Relaxed structures: Ca2CoAg

In Ca2CoAg, every Ca atom was replaced by Mg, Sr, Y or Eu. Each began in the structure of Ca2CoAg, and the atoms and the lattice relaxed within its symmetry.

Y2CoAg (P4/mmm), held on the lattice of Ca2CoAg, spin-polarized, relaxed in PBEsol (VASP):
{"group": "P4/mmm", "cell": {"a": 3.441, "c": 7.212}, "sites": [["Ag", "1a", 0, 0, 0], ["Co", "1b", 0, 0, 0.5], ["Y", "2h", 0.5, 0.5, 0.2755]]}
